Computed properties of InAsSb2Se2Te4 (Imm2)

This crystal was built from BiSbSeTe2 (Imm2; itself made from Sb2Te3 by substitution) by replacing Bi by As, then replacing As by In, then replacing 50% of the In by As in an ordered pattern.

Method
The geometry is from PBEsol (VASP, 450 eV cutoff) under symmetry constraints. Values from the machine-learned potential PET-OMAD-S follow a separate relaxation.

Computing times, on virtual CPUs of a shared server
Method | k-points | One run
PBEsol (VASP) | 7×7×7 | 4.1 min on 2 CPUs
LAK (VASP) | 7×7×7 | 15 min on 2 CPUs
PET-OMAD-S | n/a | under 1 s on 1 CPU
One run is the wall time to compute the 10-atom cell from scratch, at fixed geometry with those k-points, plus any analysis of its bands, orbitals and charges, which differs between methods.

A machine-learned potential finds that this structure, once disturbed, distorts and gains at least 39 meV per atom. The density of states is a broadened average over interpolated bands, and can be 20% or more from the value at the Fermi level itself.

Properties
Property | PBEsol | PET-OMAD-S
Formation energy (eV/atom) | −0.025 | −0.034
Volume per atom (Å³) | 27.42 | 27.40
Density of states within 0.4 eV of E_F (states/eV per atom) | 0.54 | n/a

It has no band gap in PBEsol.

Stability
At 0 K, PET-OMAD-S finds it unstable, with imaginary vibration at the zone centre (down to 50i cm⁻¹).

Structure
{"space_group": "Imm2 (No. 44)", "abc_angstrom": [4.1, 6.087, 21.97], "angles": [90, 90, 90], "sites": [["Se", "2a", 0, 0, 0.105], ["Se", "2a", 0, 0, 0.6939], ["Sb", "2b", 0.5, 0, 0.4006], ["Sb", "2b", 0.5, 0, 0.1932], ["Te", "2a", 0, 0, 0.8924], ["Te", "2a", 0, 0, 0.2983], ["Te", "2a", 0, 0, 0.5142], ["Te", "2b", 0.5, 0, 0.0078], ["As", "2b", 0, 0.5, 0.1054], ["In", "2b", 0, 0.5, 0.2892]]}